Tetragonal Li2TlAsTe4 from first principles

Li2TlAsTe4 was modelled from Li2TlAsS4 (I-42m) by replacing S by Te.

HSE06: hybrid DFT (our DFT code), gave the structure
r2SCAN: meta-GGA DFT (our DFT code), relaxed for itself
MACE-MPA-0: machine-learned potential, relaxed for itself
r2SCAN+rVV10: meta-GGA DFT (VASP), at the HSE06 geometry

Computing times, on virtual CPUs of a shared AMD EPYC server
Method | k-points | One run
HSE06 (our DFT code) | 8×8×8 | 68 s on 16 CPUs
HSE06 (VASP) | 3×3×3 | not given
r2SCAN (our DFT code) | 8×8×8 | 2.3 min on 1 CPU
r2SCAN+rVV10 (VASP) | 8×8×8 | not given
MVS (VASP) | 8×8×8 | not given
MACE-MPA-0 | n/a | under 1 s on 1 CPU
One run is the wall time to compute the 8-atom cell from scratch, at fixed geometry with those k-points, plus any analysis of its bands, orbitals and charges, which differs between methods. Semilocal runs correct the energies, forces and stresses of HSE06 (VASP) for a coarse k-mesh, and a single run's time leaves them out.

A machine-learned potential finds that this structure, once disturbed, distorts and gains at least 28 meV per atom. Spin-orbit coupling is left out of the properties listed below, though the crystal holds Te and Tl.

data_Li2TlAsTe4
_symmetry_space_group_name_H-M 'I-42m'
_symmetry_Int_Tables_number 121
_cell_length_a 7.504
_cell_length_b 7.504
_cell_length_c 8.978
_cell_angle_alpha 90
_cell_angle_beta 90
_cell_angle_gamma 90
loop_
_atom_site_label
_atom_site_fract_x
_atom_site_fract_y
_atom_site_fract_z
Li1 0 0.5 0.25
Te1 0.2008 0.2008 0.3414
As1 0 0 0.5
Tl1 0 0 0

Property | HSE06 | r2SCAN | MACE-MPA-0 | r2SCAN+rVV10
Band gap (eV) | 0.63 | 0.30 | n/a | 0.25
Formation energy (eV/atom) | −0.459 | −0.464 | −0.400 | n/a
Volume per atom (Å³) | 31.59 | 31.55 | 31.49 | n/a
Highest phonon at Γ (cm⁻¹) | n/a | n/a | 296 | n/a

In HSE06 the gap is indirect. Local-orbital LDA in the program SIESTA disagrees on the volume per atom, giving 28.10 Å³. PBEsol in the program Quantum ESPRESSO disagrees on the volume per atom, giving 29.15 Å³.

At 0 K, local-orbital LDA in the program SIESTA finds almost no stiffness against one strain.